Relaxed structures: Ti5C2N3

Biaxial strain was applied to Ti5C2N3 in the (001) plane. Positive strain is tensile. Indices refer to the conventional cell of the ordered crystal (Immm). On the cubic axes of the simpler crystal in which C and N aren't told apart, (001) is of the type {110}. The atoms and the rest of the lattice relaxed, so that the only stress is the imposed one.

Ti5C2N3 (Immm), relaxed in r2SCAN:
{"group": "Immm", "cell": {"a": 3.02, "b": 4.268, "c": 15.104}, "sites": [["C", "4j", 0, 0.5, 0.1992], ["N", "2d", 0, 0.5, 0], ["N", "4j", 0, 0.5, 0.4023], ["Ti", "2a", 0, 0, 0], ["Ti", "4i", 0, 0, 0.2005], ["Ti", "4i", 0, 0, 0.3985]]}

Ti5C2N3 (Immm), relaxed in HSE06:
{"group": "Immm", "cell": {"a": 3.004, "b": 4.241, "c": 15.018}, "sites": [["C", "4j", 0, 0.5, 0.1992], ["N", "2d", 0, 0.5, 0], ["N", "4j", 0, 0.5, 0.4024], ["Ti", "2a", 0, 0, 0], ["Ti", "4i", 0, 0, 0.2006], ["Ti", "4i", 0, 0, 0.3982]]}

Ti5C2N3 (Immm), -3% biaxial strain in the (001) plane, relaxed in r2SCAN:
{"group": "Immm", "cell": {"a": 2.929, "b": 4.14, "c": 15.366}, "sites": [["C", "4j", 0, 0.5, 0.1992], ["N", "2d", 0, 0.5, 0], ["N", "4j", 0, 0.5, 0.402], ["Ti", "2a", 0, 0, 0], ["Ti", "4i", 0, 0, 0.2005], ["Ti", "4i", 0, 0, 0.3985]]}

Ti5C2N3 (Immm), -3% biaxial strain in the (001) plane, relaxed in PBEsol:
{"group": "Immm", "cell": {"a": 2.908, "b": 4.111, "c": 15.266}, "sites": [["C", "4j", 0, 0.5, 0.1994], ["N", "2d", 0, 0.5, 0], ["N", "4j", 0, 0.5, 0.4016], ["Ti", "2a", 0, 0, 0], ["Ti", "4i", 0, 0, 0.2001], ["Ti", "4i", 0, 0, 0.399]]}

Ti5C2N3 (Immm), -3% biaxial strain in the (001) plane, relaxed in HSE06:
{"group": "Immm", "cell": {"a": 2.914, "b": 4.114, "c": 15.286}, "sites": [["C", "4j", 0, 0.5, 0.1992], ["N", "2d", 0, 0.5, 0], ["N", "4j", 0, 0.5, 0.4019], ["Ti", "2a", 0, 0, 0], ["Ti", "4i", 0, 0, 0.2006], ["Ti", "4i", 0, 0, 0.3983]]}

Ti5C2N3 (Immm), -1.5% biaxial strain in the (001) plane, relaxed in r2SCAN:
{"group": "Immm", "cell": {"a": 2.974, "b": 4.204, "c": 15.228}, "sites": [["C", "4j", 0, 0.5, 0.1992], ["N", "2d", 0, 0.5, 0], ["N", "4j", 0, 0.5, 0.4022], ["Ti", "2a", 0, 0, 0], ["Ti", "4i", 0, 0, 0.2005], ["Ti", "4i", 0, 0, 0.3985]]}

Ti5C2N3 (Immm), -1.5% biaxial strain in the (001) plane, relaxed in PBEsol:
{"group": "Immm", "cell": {"a": 2.953, "b": 4.175, "c": 15.124}, "sites": [["C", "4j", 0, 0.5, 0.1994], ["N", "2d", 0, 0.5, 0], ["N", "4j", 0, 0.5, 0.4018], ["Ti", "2a", 0, 0, 0], ["Ti", "4i", 0, 0, 0.2001], ["Ti", "4i", 0, 0, 0.399]]}

Ti5C2N3 (Immm), -1.5% biaxial strain in the (001) plane, relaxed in HSE06:
{"group": "Immm", "cell": {"a": 2.959, "b": 4.177, "c": 15.146}, "sites": [["C", "4j", 0, 0.5, 0.1992], ["N", "2d", 0, 0.5, 0], ["N", "4j", 0, 0.5, 0.4022], ["Ti", "2a", 0, 0, 0], ["Ti", "4i", 0, 0, 0.2006], ["Ti", "4i", 0, 0, 0.3983]]}

Ti5C2N3 (Immm), +1.5% biaxial strain in the (001) plane, relaxed in r2SCAN:
{"group": "Immm", "cell": {"a": 3.065, "b": 4.332, "c": 14.994}, "sites": [["C", "4j", 0, 0.5, 0.1992], ["N", "2d", 0, 0.5, 0], ["N", "4j", 0, 0.5, 0.4025], ["Ti", "2a", 0, 0, 0], ["Ti", "4i", 0, 0, 0.2005], ["Ti", "4i", 0, 0, 0.3985]]}

Ti5C2N3 (Immm), +1.5% biaxial strain in the (001) plane, relaxed in PBEsol:
{"group": "Immm", "cell": {"a": 3.043, "b": 4.302, "c": 14.879}, "sites": [["C", "4j", 0, 0.5, 0.1994], ["N", "2d", 0, 0.5, 0], ["N", "4j", 0, 0.5, 0.4021], ["Ti", "2a", 0, 0, 0], ["Ti", "4i", 0, 0, 0.2001], ["Ti", "4i", 0, 0, 0.399]]}

Ti5C2N3 (Immm), +1.5% biaxial strain in the (001) plane, relaxed in HSE06:
{"group": "Immm", "cell": {"a": 3.049, "b": 4.305, "c": 14.904}, "sites": [["C", "4j", 0, 0.5, 0.1991], ["N", "2d", 0, 0.5, 0], ["N", "4j", 0, 0.5, 0.4026], ["Ti", "2a", 0, 0, 0], ["Ti", "4i", 0, 0, 0.2006], ["Ti", "4i", 0, 0, 0.3982]]}

Ti5C2N3 (Immm), +3% biaxial strain in the (001) plane, relaxed in r2SCAN:
{"group": "Immm", "cell": {"a": 3.11, "b": 4.396, "c": 14.898}, "sites": [["C", "4j", 0, 0.5, 0.1992], ["N", "2d", 0, 0.5, 0], ["N", "4j", 0, 0.5, 0.4026], ["Ti", "2a", 0, 0, 0], ["Ti", "4i", 0, 0, 0.2005], ["Ti", "4i", 0, 0, 0.3985]]}

Ti5C2N3 (Immm), +3% biaxial strain in the (001) plane, relaxed in PBEsol:
{"group": "Immm", "cell": {"a": 3.088, "b": 4.365, "c": 14.777}, "sites": [["C", "4j", 0, 0.5, 0.1994], ["N", "2d", 0, 0.5, 0], ["N", "4j", 0, 0.5, 0.4022], ["Ti", "2a", 0, 0, 0], ["Ti", "4i", 0, 0, 0.2001], ["Ti", "4i", 0, 0, 0.399]]}

Ti5C2N3 (Immm), +3% biaxial strain in the (001) plane, relaxed in HSE06:
{"group": "Immm", "cell": {"a": 3.094, "b": 4.368, "c": 14.808}, "sites": [["C", "4j", 0, 0.5, 0.1992], ["N", "2d", 0, 0.5, 0], ["N", "4j", 0, 0.5, 0.4027], ["Ti", "2a", 0, 0, 0], ["Ti", "4i", 0, 0, 0.2006], ["Ti", "4i", 0, 0, 0.3982]]}

Ti5C2N3 (Immm), +3% biaxial strain in the (001) plane, other dimensions held, relaxed in r2SCAN:
{"group": "Immm", "cell": {"a": 3.11, "b": 4.396, "c": 15.105}, "sites": [["C", "4j", 0, 0.5, 0.1991], ["N", "2d", 0, 0.5, 0], ["N", "4j", 0, 0.5, 0.4026], ["Ti", "2a", 0, 0, 0], ["Ti", "4i", 0, 0, 0.2007], ["Ti", "4i", 0, 0, 0.3983]]}

Ti5C2N3 (Immm), +3% biaxial strain in the (001) plane, other dimensions held, relaxed in PBEsol:
{"group": "Immm", "cell": {"a": 3.088, "b": 4.365, "c": 14.994}, "sites": [["C", "4j", 0, 0.5, 0.1993], ["N", "2d", 0, 0.5, 0], ["N", "4j", 0, 0.5, 0.4023], ["Ti", "2a", 0, 0, 0], ["Ti", "4i", 0, 0, 0.2002], ["Ti", "4i", 0, 0, 0.3988]]}

Ti5C2N3 (Immm), +3% biaxial strain in the (001) plane, other dimensions held, relaxed in HSE06:
{"group": "Immm", "cell": {"a": 3.094, "b": 4.368, "c": 15.017}, "sites": [["C", "4j", 0, 0.5, 0.1991], ["N", "2d", 0, 0.5, 0], ["N", "4j", 0, 0.5, 0.4028], ["Ti", "2a", 0, 0, 0], ["Ti", "4i", 0, 0, 0.2008], ["Ti", "4i", 0, 0, 0.398]]}
